Relaxed structures: Ni2Al5

In Ni2Al5, one Ni atom in 8 (9-fold site) was replaced by Co or Pt. All runs used one cell of 28 atoms, in which the atoms and the lattice relaxed.

Ni2Al5 (P63/mmc), relaxed in r2SCAN (VASP):
{"group": "P6_3/mmc", "cell": {"a": 7.772, "c": 7.403}, "sites": [["Al", "2a", 0, 0, 0], ["Al", "6h", 0.0552, 0.5276, 0.75], ["Al", "12k", 0.1941, 0.3882, 0.0586], ["Ni", "2c", "1/3", "2/3", 0.25], ["Ni", "6h", 0.1292, 0.2585, 0.75]]}

Ni2Al5 (P63/mmc), relaxed in PBEsol (VASP):
{"group": "P6_3/mmc", "cell": {"a": 7.777, "c": 7.414}, "sites": [["Al", "2a", 0, 0, 0], ["Al", "6h", 0.06, 0.53, 0.75], ["Al", "12k", 0.1946, 0.3892, 0.0583], ["Ni", "2c", "1/3", "2/3", 0.25], ["Ni", "6h", 0.129, 0.2581, 0.75]]}

Co substituting for Ni (9-fold site) in Ni2Al5 (P63/mmc), 1 in 8, relaxed in r2SCAN (VASP):
{"group": "P-6m2", "cell": {"a": 7.744, "c": 7.433}, "sites": [["Al", "2g", 0, 0, 0.2504], ["Al", "3j", 0.5278, 0.0556, 0], ["Al", "3k", 0.0521, 0.5261, 0.5], ["Al", "6n", 0.1946, 0.3892, 0.1925], ["Al", "6n", 0.3916, 0.1958, 0.3075], ["Co", "1f", "2/3", "1/3", 0.5], ["Ni", "1c", "1/3", "2/3", 0], ["Ni", "3j", 0.2575, 0.1287, 0], ["Ni", "3k", 0.1284, 0.2568, 0.5]]}

Co substituting for Ni (9-fold site) in Ni2Al5 (P63/mmc), 1 in 8, relaxed in PBEsol (VASP):
{"group": "P-6m2", "cell": {"a": 7.749, "c": 7.446}, "sites": [["Al", "2g", 0, 0, 0.2504], ["Al", "3j", 0.5298, 0.0597, 0], ["Al", "3k", 0.056, 0.528, 0.5], ["Al", "6n", 0.1951, 0.3901, 0.1929], ["Al", "6n", 0.3925, 0.1963, 0.3071], ["Co", "1f", "2/3", "1/3", 0.5], ["Ni", "1c", "1/3", "2/3", 0], ["Ni", "3j", 0.2571, 0.1285, 0], ["Ni", "3k", 0.1282, 0.2565, 0.5]]}

Pt substituting for Ni (9-fold site) in Ni2Al5 (P63/mmc), 1 in 8, relaxed in r2SCAN (VASP):
{"group": "P-6m2", "cell": {"a": 7.864, "c": 7.417}, "sites": [["Al", "2g", 0, 0, 0.2443], ["Al", "3j", 0.5274, 0.0548, 0], ["Al", "3k", 0.0645, 0.5322, 0.5], ["Al", "6n", 0.1941, 0.3882, 0.1903], ["Al", "6n", 0.3737, 0.1868, 0.3082], ["Ni", "1c", "1/3", "2/3", 0], ["Ni", "3j", 0.2629, 0.1314, 0], ["Ni", "3k", 0.1291, 0.2582, 0.5], ["Pt", "1f", "2/3", "1/3", 0.5]]}

Pt substituting for Ni (9-fold site) in Ni2Al5 (P63/mmc), 1 in 8, relaxed in PBEsol (VASP):
{"group": "P-6m2", "cell": {"a": 7.867, "c": 7.426}, "sites": [["Al", "2g", 0, 0, 0.2442], ["Al", "3j", 0.5302, 0.0604, 0], ["Al", "3k", 0.0681, 0.534, 0.5], ["Al", "6n", 0.1948, 0.3895, 0.1906], ["Al", "6n", 0.3746, 0.1873, 0.3076], ["Ni", "1c", "1/3", "2/3", 0], ["Ni", "3j", 0.2622, 0.1311, 0], ["Ni", "3k", 0.1291, 0.2582, 0.5], ["Pt", "1f", "2/3", "1/3", 0.5]]}
